Relaxed structures from a DFT study of Sr on Zr's site in ZrO2 (Pca21)

They can include metastable forms and reference structures, such as a clean host or a free molecule. Learned potentials proposed many of the starting structures, and made any amorphous part.

A periodic cell (O64SrZr31, charge +1, net moment 1 μB), relaxed in DD-RSH-CAM:
96
Lattice="10.5722 0 0 5.2861 -10.1442 0 5.2861 0 -10.1948" pbc="T T T"
Zr 16.063 -9.1 -10.154
Zr 16.043 -3.86 -10.17
Zr 10.675 -3.846 -10.183
Zr 8.066 -1.16 -10.189
Zr 13.375 -1.23 -10.169
Zr 13.323 -5.986 -10.052
O 14.641 -9.973 -8.883
O 17.283 -5.227 -8.881
O 9.313 -4.877 -8.918
O 14.663 -4.919 -8.906
O 11.966 -0.179 -8.923
O 19.806 -10.088 -8.81
O 11.953 -5.137 -8.838
O 6.774 -0.203 -8.806
O 8.766 -7.349 -8.468
O 16.56 -7.911 -8.423
O 13.808 -7.258 -8.357
O 5.989 -2.854 -8.389
O 11.268 -2.826 -8.38
O 13.937 -2.288 -8.392
O 8.643 -2.218 -8.386
O 11.556 -7.689 -8.299
Zr 13.104 -9.039 -7.564
Zr 18.338 -8.978 -7.643
Zr 15.702 -6.262 -7.594
Zr 10.31 -6.11 -7.568
Zr 7.714 -3.836 -7.632
Zr 5.108 -1.177 -7.625
Zr 10.381 -1.207 -7.612
Zr 13.022 -3.821 -7.547
O 9.065 -4.894 -6.354
O 14.376 -4.921 -6.366
O 11.755 -0.143 -6.393
O 9.116 -9.955 -6.324
O 14.413 -10.002 -6.312
O 6.431 -5.224 -6.345
O 11.71 -5.198 -6.305
O 6.452 -0.141 -6.324
O 7.187 -7.913 -5.859
O 9.833 -7.276 -5.898
O 15.127 -7.301 -5.861
O 4.533 -2.231 -5.857
O 12.493 -7.958 -5.785
O 7.169 -2.837 -5.835
O 12.454 -2.833 -5.815
O 9.821 -2.22 -5.84
Zr 16.022 -8.959 -5.066
Zr 10.739 -8.912 -5.078
Zr 8.063 -6.28 -5.069
Zr 13.354 -6.274 -5.095
Zr 5.43 -3.877 -5.073
Zr 13.391 -1.187 -5.105
Zr 10.706 -3.835 -5.037
Zr 8.083 -1.205 -5.032
O 12.036 -0.158 -3.897
O 9.394 -10.005 -3.817
O 14.7 -10 -3.804
O 6.74 -5.227 -3.804
O 11.998 -5.24 -3.785
O 9.375 -4.915 -3.819
O 14.63 -4.902 -3.831
O 6.747 -0.15 -3.777
O 8.729 -7.324 -3.395
O 13.95 -7.325 -3.39
O 11.288 -7.91 -3.292
O 6.009 -2.874 -3.28
O 11.284 -2.846 -3.271
O 8.661 -2.26 -3.309
O 3.371 -2.208 -3.299
O 6.079 -7.938 -3.207
Zr 7.873 -9.062 -2.668
Zr 5.061 -6.254 -2.569
Zr 10.423 -6.216 -2.62
Zr 13.052 -8.944 -2.521
Zr 7.753 -3.885 -2.535
Zr 13.043 -3.845 -2.533
Zr 5.141 -1.203 -2.522
Zr 10.423 -1.163 -2.493
O 1.383 -0.217 -1.377
O 14.293 -10.099 -1.334
O 9.209 -9.998 -1.282
O 9.141 -4.917 -1.268
O 3.819 -4.779 -1.269
O 6.458 -5.31 -1.202
O 11.731 -5.267 -1.247
O 6.494 -0.225 -1.244
O 8.063 -7.793 -0.861
O 4.332 -7.141 -0.944
O 12.301 -7.892 -0.775
O 9.47 -7.465 -0.759
O 1.91 -2.871 -0.718
O 7.196 -2.926 -0.732
O 4.559 -2.179 -0.724
O 9.857 -2.21 -0.728
Sr 5.377 -8.905 0.001
Zr 13.354 -6.23 -0.019

A periodic cell (O64SrZr31), relaxed in DD-RSH-CAM:
96
Lattice="10.5722 0 0 5.2861 -10.1442 0 5.2861 0 -10.1948" pbc="T T T"
Zr 16.058 -9.096 -10.152
Sr 10.666 -8.889 -10.159
Zr 10.675 -3.857 -10.165
Zr 16.05 -3.848 -10.165
Zr 8.063 -1.158 -10.188
Zr 13.372 -1.228 -10.167
Zr 13.352 -5.995 -10.017
O 14.632 -9.974 -8.904
O 17.29 -5.222 -8.881
O 9.353 -4.924 -8.917
O 14.682 -4.885 -8.904
O 11.958 -0.19 -8.927
O 19.799 -10.095 -8.814
O 11.988 -5.135 -8.831
O 6.783 -0.218 -8.815
O 8.688 -7.343 -8.473
O 16.587 -7.935 -8.423
O 13.971 -7.237 -8.38
O 6.001 -2.849 -8.388
O 11.273 -2.823 -8.373
O 13.941 -2.286 -8.389
O 8.657 -2.245 -8.406
O 11.435 -7.785 -8.212
Zr 18.336 -8.979 -7.65
Zr 13.036 -8.931 -7.604
Zr 15.706 -6.286 -7.613
Zr 10.37 -6.246 -7.588
Zr 7.741 -3.861 -7.621
Zr 5.124 -1.17 -7.627
Zr 10.358 -1.192 -7.621
Zr 13.028 -3.823 -7.545
O 14.391 -4.91 -6.362
O 11.745 -0.149 -6.397
O 9.116 -9.96 -6.321
O 14.397 -9.975 -6.336
O 6.451 -5.222 -6.338
O 11.72 -5.216 -6.31
O 9.077 -4.893 -6.344
O 6.452 -0.145 -6.317
O 7.184 -7.918 -5.857
O 9.825 -7.277 -5.855
O 4.532 -2.231 -5.857
O 12.505 -7.947 -5.767
O 15.14 -7.284 -5.843
O 7.172 -2.828 -5.843
O 12.452 -2.839 -5.809
O 9.816 -2.212 -5.847
Zr 16.012 -8.957 -5.08
Zr 10.74 -8.919 -5.085
Zr 8.066 -6.272 -5.081
Zr 13.363 -6.255 -5.09
Zr 5.441 -3.879 -5.081
Zr 10.694 -3.853 -5.064
Zr 8.077 -1.178 -5.059
Zr 13.386 -1.185 -5.104
O 12.03 -0.154 -3.899
O 9.391 -10.001 -3.818
O 14.696 -9.996 -3.812
O 6.743 -5.22 -3.796
O 11.993 -5.237 -3.788
O 9.374 -4.91 -3.813
O 14.635 -4.896 -3.831
O 6.745 -0.145 -3.775
O 8.711 -7.316 -3.385
O 13.941 -7.315 -3.38
O 11.279 -7.911 -3.295
O 6.005 -2.874 -3.281
O 11.271 -2.842 -3.279
O 8.649 -2.251 -3.313
O 3.362 -2.205 -3.3
O 6.068 -7.936 -3.203
Zr 7.862 -9.056 -2.669
Zr 5.062 -6.249 -2.563
Zr 10.411 -6.222 -2.619
Zr 13.043 -8.934 -2.518
Zr 7.755 -3.875 -2.528
Zr 13.034 -3.845 -2.536
Zr 5.135 -1.209 -2.521
Zr 10.414 -1.162 -2.496
O 1.37 -0.21 -1.378
O 14.285 -10.093 -1.334
O 9.198 -10.007 -1.289
O 9.136 -4.92 -1.258
O 3.813 -4.776 -1.271
O 6.448 -5.31 -1.195
O 11.721 -5.26 -1.248
O 6.483 -0.222 -1.245
O 8.075 -7.79 -0.856
O 4.333 -7.144 -0.941
O 12.295 -7.885 -0.784
O 9.491 -7.472 -0.794
O 1.907 -2.864 -0.731
O 7.197 -2.919 -0.732
O 4.566 -2.188 -0.728
O 9.855 -2.207 -0.73
Zr 13.355 -6.229 -0.014

A periodic cell (O64SrZr31, charge -2), relaxed in DD-RSH-CAM:
96
Lattice="10.5722 0 0 5.2861 -10.1442 0 5.2861 0 -10.1948" pbc="T T T"
Zr 16.006 -8.947 -10.18
Zr 16.025 -3.881 -10.161
Zr 8.066 -1.158 -10.189
Zr 13.35 -1.215 -10.156
Sr 10.652 -8.896 -10.142
O 14.663 -9.989 -8.911
O 12.021 -5.243 -8.929
O 17.314 -5.238 -8.896
O 9.37 -4.915 -8.923
O 14.687 -4.939 -8.912
O 11.971 -0.187 -8.925
O 19.791 -10.135 -8.778
O 6.793 -0.253 -8.796
O 16.609 -7.938 -8.395
O 8.705 -7.342 -8.449
O 13.975 -7.323 -8.432
O 6.005 -2.877 -8.375
O 11.301 -2.864 -8.402
O 8.673 -2.251 -8.399
O 13.956 -2.332 -8.416
O 11.391 -7.878 -8.085
Zr 18.339 -8.993 -7.654
Zr 10.391 -1.203 -7.654
Zr 13.047 -8.963 -7.596
Zr 10.395 -6.261 -7.606
Zr 15.703 -6.28 -7.643
Zr 7.762 -3.882 -7.636
Zr 13.044 -3.914 -7.634
Zr 5.12 -1.201 -7.609
O 14.409 -10.011 -6.353
O 6.46 -5.233 -6.361
O 9.097 -4.916 -6.356
O 14.397 -4.93 -6.375
O 11.761 -0.169 -6.392
O 9.116 -9.971 -6.304
O 11.751 -5.238 -6.343
O 6.458 -0.173 -6.303
O 7.214 -7.924 -5.872
O 15.136 -7.3 -5.874
O 7.199 -2.847 -5.856
O 9.846 -2.233 -5.86
O 9.852 -7.273 -5.811
O 12.49 -2.858 -5.843
O 4.548 -2.231 -5.843
O 12.544 -7.983 -5.713
Zr 16.033 -8.959 -5.101
Zr 10.739 -8.945 -5.065
Zr 8.095 -6.28 -5.073
Zr 13.384 -6.273 -5.071
Zr 5.455 -3.881 -5.092
Zr 10.732 -3.874 -5.073
Zr 8.095 -1.194 -5.069
Zr 13.377 -1.189 -5.073
O 12.034 -0.127 -3.875
O 9.405 -9.996 -3.793
O 14.696 -9.982 -3.822
O 6.772 -5.196 -3.833
O 12.037 -5.223 -3.805
O 9.401 -4.912 -3.813
O 14.674 -4.902 -3.837
O 6.758 -0.165 -3.784
O 6.021 -7.901 -3.345
O 11.292 -7.93 -3.268
O 8.689 -7.293 -3.332
O 13.942 -7.29 -3.325
O 6.005 -2.836 -3.316
O 11.292 -2.839 -3.305
O 3.361 -2.201 -3.289
O 8.661 -2.242 -3.336
Zr 5.117 -6.24 -2.551
Zr 7.77 -8.954 -2.534
Zr 13.051 -8.953 -2.53
Zr 10.417 -6.261 -2.536
Zr 7.763 -3.871 -2.538
Zr 13.039 -3.85 -2.525
Zr 5.132 -1.176 -2.513
Zr 10.418 -1.175 -2.508
O 1.331 -0.299 -1.367
O 14.285 -10.126 -1.342
O 6.458 -5.174 -1.289
O 11.768 -5.228 -1.266
O 9.114 -4.9 -1.278
O 3.821 -4.753 -1.275
O 6.432 -0.136 -1.257
O 9.14 -9.933 -1.25
O 7.315 -7.805 -0.897
O 4.449 -7.046 -0.883
O 7.176 -2.84 -0.777
O 12.512 -7.944 -0.739
O 9.913 -7.244 -0.743
O 1.911 -2.876 -0.708
O 4.56 -2.17 -0.735
O 9.851 -2.24 -0.744
Zr 8.112 -6.255 -0.002
Zr 13.39 -6.23 -0.022
Zr 5.42 -3.869 0

A periodic cell (O64SrZr31, charge -1, net moment 1 μB), relaxed in DD-RSH-CAM:
96
Lattice="10.5722 0 0 5.2861 -10.1442 0 5.2861 0 -10.1948" pbc="T T T"
Zr 16.006 -8.963 -10.182
Sr 10.645 -8.87 -10.153
Zr 13.402 -6.264 -10.193
Zr 10.722 -3.896 -10.18
Zr 15.995 -3.866 -10.156
Zr 8.059 -1.166 -10.19
Zr 13.352 -1.202 -10.169
Zr 18.544 -6.241 -10.119
O 14.663 -9.991 -8.924
O 12.018 -5.246 -8.934
O 17.282 -5.223 -8.871
O 9.335 -4.892 -8.899
O 14.68 -4.939 -8.903
O 11.965 -0.187 -8.928
O 19.79 -10.116 -8.796
O 6.777 -0.231 -8.825
O 16.621 -7.915 -8.418
O 8.692 -7.336 -8.438
O 13.976 -7.322 -8.419
O 6.011 -2.86 -8.386
O 11.297 -2.873 -8.409
O 13.956 -2.325 -8.429
O 8.666 -2.228 -8.393
O 11.38 -7.875 -8.085
Zr 18.335 -9.002 -7.653
Zr 10.392 -1.204 -7.657
Zr 13.037 -8.963 -7.604
Zr 15.687 -6.279 -7.621
Zr 10.393 -6.248 -7.607
Zr 7.769 -3.861 -7.624
Zr 13.047 -3.908 -7.631
Zr 5.116 -1.188 -7.628
O 14.421 -10.002 -6.364
O 6.462 -5.224 -6.361
O 14.388 -4.934 -6.367
O 11.767 -0.172 -6.397
O 9.119 -9.968 -6.313
O 11.75 -5.241 -6.339
O 9.103 -4.911 -6.346
O 6.464 -0.172 -6.321
O 7.205 -7.927 -5.871
O 7.203 -2.843 -5.853
O 4.542 -2.224 -5.863
O 9.849 -2.231 -5.86
O 9.854 -7.271 -5.812
O 15.142 -7.288 -5.841
O 12.485 -2.859 -5.847
O 12.549 -7.988 -5.702
Zr 10.736 -8.953 -5.073
Zr 16.033 -8.974 -5.11
Zr 8.109 -6.289 -5.086
Zr 13.376 -6.28 -5.06
Zr 5.455 -3.855 -5.119
Zr 10.732 -3.875 -5.073
Zr 8.101 -1.187 -5.078
Zr 13.378 -1.192 -5.079
O 12.027 -0.133 -3.875
O 9.403 -10.007 -3.795
O 14.684 -9.974 -3.833
O 6.758 -5.216 -3.842
O 12.037 -5.23 -3.792
O 9.394 -4.911 -3.808
O 14.684 -4.885 -3.842
O 6.75 -0.175 -3.799
O 6.016 -7.919 -3.321
O 11.301 -7.932 -3.268
O 8.685 -7.298 -3.331
O 13.979 -7.274 -3.278
O 11.311 -2.855 -3.288
O 6.016 -2.849 -3.328
O 3.361 -2.223 -3.3
O 8.672 -2.235 -3.336
Zr 5.196 -6.2 -2.672
Zr 13.05 -8.96 -2.561
Zr 7.781 -8.969 -2.53
Zr 10.411 -6.265 -2.535
Zr 7.773 -3.865 -2.536
Zr 13.024 -3.857 -2.519
Zr 5.13 -1.199 -2.52
Zr 10.416 -1.166 -2.517
O 14.299 -10.103 -1.353
O 1.328 -0.303 -1.363
O 9.142 -9.965 -1.252
O 6.471 -5.166 -1.323
O 9.114 -4.904 -1.269
O 6.435 -0.141 -1.268
O 11.743 -5.234 -1.24
O 3.834 -4.935 -1.246
O 7.318 -7.815 -0.89
O 4.536 -6.834 -0.773
O 7.181 -2.839 -0.774
O 4.539 -2.242 -0.769
O 9.854 -2.228 -0.753
O 12.572 -7.956 -0.732
O 9.922 -7.26 -0.743
O 1.93 -2.912 -0.711
